Computed properties of Fe2Co21B6 (Fm-3m)

The starting structure is that of Mn2Ni21B6 (Fm-3m), with Ni replaced by Co and Mn replaced by Fe.

How was it computed?
Structure relaxed by PBE in the program VASP. Relaxed separately: the machine-learned potential MACE-MPA-0 and rSCAN (VASP).

Computing times, on virtual CPUs of a shared server
Method | k-points | One run
PBE (VASP) | 5×5×5 | 2.7 min on 12 CPUs
rSCAN (VASP) | 5×5×5 | 12 min on 16 CPUs
MACE-MPA-0 | n/a | 1 s on 1 CPU
One run is the wall time to compute the 29-atom cell from scratch, at fixed geometry with those k-points, plus any analysis of its bands, orbitals and charges, which differs between methods.

The density of states is a broadened average over interpolated bands, and can be 20% or more from the value at the Fermi level itself. The spins were started parallel, and another order may lie lower.

Where are the atoms?
data_Fe2Co21B6
_symmetry_space_group_name_H-M 'Fm-3m'
_symmetry_Int_Tables_number 225
_cell_length_a 10.413
_cell_length_b 10.413
_cell_length_c 10.413
_cell_angle_alpha 90
_cell_angle_beta 90
_cell_angle_gamma 90
loop_
_atom_site_label
_atom_site_fract_x
_atom_site_fract_y
_atom_site_fract_z
B1 0 0 0.2759
Fe1 0.25 0.25 0.25
Co1 0 0 0
Co2 0.1193 0.1193 0.3807
Co3 0 0.169 0.169

What does the calculation predict?
Property | Method and value
Formation energy (eV/atom) | PBE gives −0.172, MACE-MPA-0 gives −0.174
Spin moment per atom (μB) | PBE gives 1.01, rSCAN gives 1.21
Volume per atom (Å³) | PBE gives 9.73, MACE-MPA-0 gives 9.81, rSCAN gives 9.60
Bulk modulus (GPa) | MACE-MPA-0 gives 227
Density of states within 0.4 eV of E_F (states/eV per atom) | PBE gives 1.06, rSCAN gives 0.92

It has no band gap in PBE, and the states at the Fermi level are mainly Co d.

What is known of its stability?
At 0 K, MACE-MPA-0 finds no imaginary vibration at the zone centre.